CaInICl2 (Cmc21)

CaInICl2 was built from CaInBr3 (Cmcm) by replacing Br by Cl, then replacing 33.3% of the Cl by I in an ordered pattern.

Method
Structure relaxed by r2SCAN in our DFT code. Also run on that structure: G0W0@HSE06 (VASP). Relaxed separately: PBEsol (our DFT code).

Computing times, on virtual CPUs of a shared AMD EPYC server
Method | k-points | One run
r2SCAN (our DFT code) | 7×7×3 | 2 min on 1 CPU
PBEsol (our DFT code) | 7×7×3 | 65 s on 1 CPU
mBJ (VASP) | 7×7×3 | not given
TASK (VASP) | 7×7×3 | not given
HSE06 (our DFT code) | 4×4×2 | 80 s on 2 CPUs
DD-PBE0 (our DFT code) | 4×4×2 | 1.8 min on 2 CPUs
G0W0@HSE06 (VASP) | 3×3×1 | not given
evGW@r2SCAN (VASP) | 3×3×1 | not given
One run is the wall time to compute the 10-atom cell from scratch, at fixed geometry with those k-points, plus any analysis of its bands, orbitals and charges, which differs between methods. One run of DD-PBE0 (our DFT code) leaves out the run for its permittivity.

The G0W0@HSE06 k-mesh misses a band edge, which was reached by a step of 0.28 eV along the r2SCAN bands. Spin-orbit coupling is left out of the properties listed below, though the crystal holds I. The formation energy's elemental references include the I2 molecule.

Structure
The crystal is orthorhombic (Cmc21). Its primitive cell in extended XYZ format, in Å:
10
Lattice="2.1513 -7.3471 0 2.1513 7.3471 0 0 0 10.3747" pbc="T T T"
Ca 2.151 7.177 10.281
Ca 2.151 -7.177 5.094
Cl 2.151 6.422 2.559
Cl 2.151 -6.422 7.747
Cl 2.151 1.811 4.758
Cl 2.151 -1.811 9.946
I 2.151 -2.046 5.788
I 2.151 2.046 0.601
In 2.151 -3.171 2.55
In 2.151 3.171 7.737

Properties
Band gap (eV): r2SCAN gives 3.25, G0W0@HSE06 gives 4.74, PBEsol gives 2.86
Formation energy (eV/atom): r2SCAN gives −1.841, PBEsol gives −1.642
Volume per atom (Å³): r2SCAN gives 32.80, PBEsol gives 30.92
Mean static permittivity: PBEsol gives 14.6

In r2SCAN the gap is indirect; the valence edge is mainly I p and In s. evGW@r2SCAN tends to overestimate gaps. The self-consistent evGW@r2SCAN in the program VASP gives a band gap of 5.19 eV.

Stability
At 0 K, r2SCAN finds no imaginary vibration at the zone centre. Its r2SCAN energy of mixing from CaInCl3 and CaInI3 in the Cmcm structure is +5 meV/atom.